Magnetic moments of Sc5Ni15B (P4/mmm)

The starting structure is that of Sc5Rh15B (P4/mmm), with Rh replaced by Ni.

Method
VASP relaxed the atoms and the lattice in PBE, with PBE PAW potentials (B, Sc_sv, Ni_pv), a 520 eV cutoff, Gaussian smearing of 0.1 eV and 7×7×2 k-points along the computed cell's own vectors. The spins are collinear and spin–orbit coupling is left out, so no moment has an orbital part. An atom's moment is the part within a sphere round it, so the atoms' moments needn't add up to the cell's.

Computing times, on virtual CPUs of a shared server
Method | k-points | Work | Runs | Total CPU time
PBE (VASP) | 7×7×2 | 1 cell of 21 atoms, relaxed | 2 | 3 h
A total includes any relaxation, mostly from another method's geometry, and further runs for band edges, spin states, other properties or references, whose cells and meshes can differ.

The PBE formation energy is against the pure elements, each relaxed by the same method, and has no fitted corrections. In a test on known compounds, such values lay typically 0.05 eV per atom from measured enthalpies, and over 0.18 in one case of ten. It doesn't show whether the crystal is stable against other compounds.

Structure
The crystal is tetragonal, P4/mmm (No. 123), with a = 3.792 Å, c = 18.212 Å. These and the sites are of the conventional cell, and the computed one has 21 atoms.

Element | Site | Position | Spin moment in PBE (μB)
B | 1c | 1/2, 1/2, 0 | 0.00
Sc | 2g | 0, 0, 0.1074 | 0.00
Sc | 2g | 0, 0, 0.3041 | −0.02
Sc | 1b | 0, 0, 1/2 | −0.05
Ni | 2h | 1/2, 1/2, 0.1080 | 0.00
Ni | 2h | 1/2, 1/2, 0.3007 | 0.09
Ni | 1d | 1/2, 1/2, 1/2 | 0.28
Ni | 2f | 0, 1/2, 0 | −0.01
Ni | 4i | 0, 1/2, 0.2033 | 0.02
Ni | 4i | 0, 1/2, 0.4014 | 0.16

Results
Net spin moment of the 21-atom cell: PBE gives 0.94 μB
Formation energy: PBE gives −0.428 eV/atom
Volume: PBE gives 12.47 Å³ per atom

In PBE the state given has parallel spins, and no gap or one of under 0.1 eV. Its spins started with sizes of 1.5 μB on Ni. The crystal was relaxed from a start with parallel spins. No other order was tried, so the true one is left open. The relaxation kept the symmetry of the atoms and their starting spins. Any distortions of under 0.02 Å were then averaged out.